Relaxed structures: CeTe

The outermost plane of Te on both faces of a (001) film of CeTe was replaced by N, P or S. The film has 8 atoms in its cell. They relaxed, at the in-plane lattice that an earlier step gave it.

A (001) film of CeTe, about 12 Å thick, spin-polarized, relaxed in PBEsol (VASP):
8
Lattice="4.4071 0 0 0 4.4071 0 0 0 22.3508" pbc="T T F"
Te 0 0 6.243
Ce 2.204 2.204 6.722
Ce 0 0 9.466
Te 2.204 2.204 9.754
Te 0 0 12.597
Ce 2.204 2.204 12.885
Ce 0 0 15.629
Te 2.204 2.204 16.108

A (001) film of CeTe, about 12 Å thick, with N for the outermost Te, spin-polarized, relaxed in PBEsol (VASP):
8
Lattice="4.4071 0 0 0 4.4071 0 0 0 22.8658" pbc="T T F"
Ce 2.204 2.204 7.125
N 0 0 7.352
Ce 0 0 9.388
Te 2.204 2.204 10.126
Te 0 0 12.74
Ce 2.204 2.204 13.478
N 2.204 2.204 15.514
Ce 0 0 15.741

A (001) film of CeTe, about 12 Å thick, with P for the outermost Te, spin-polarized, relaxed in PBEsol (VASP):
8
Lattice="4.4071 0 0 0 4.4071 0 0 0 22.8658" pbc="T T F"
P 0 0 6.895
Ce 2.204 2.204 6.931
Ce 0 0 9.708
Te 2.204 2.204 9.979
Te 0 0 12.887
Ce 2.204 2.204 13.158
Ce 0 0 15.935
P 2.204 2.204 15.971

A (001) film of CeTe, about 12 Å thick, with S for the outermost Te, spin-polarized, relaxed in PBEsol (VASP):
8
Lattice="4.4071 0 0 0 4.4071 0 0 0 22.8658" pbc="T T F"
S 0 0 6.818
Ce 2.204 2.204 7.025
Ce 0 0 9.646
Te 2.204 2.204 10.045
Te 0 0 12.821
Ce 2.204 2.204 13.219
Ce 0 0 15.841
S 2.204 2.204 16.048
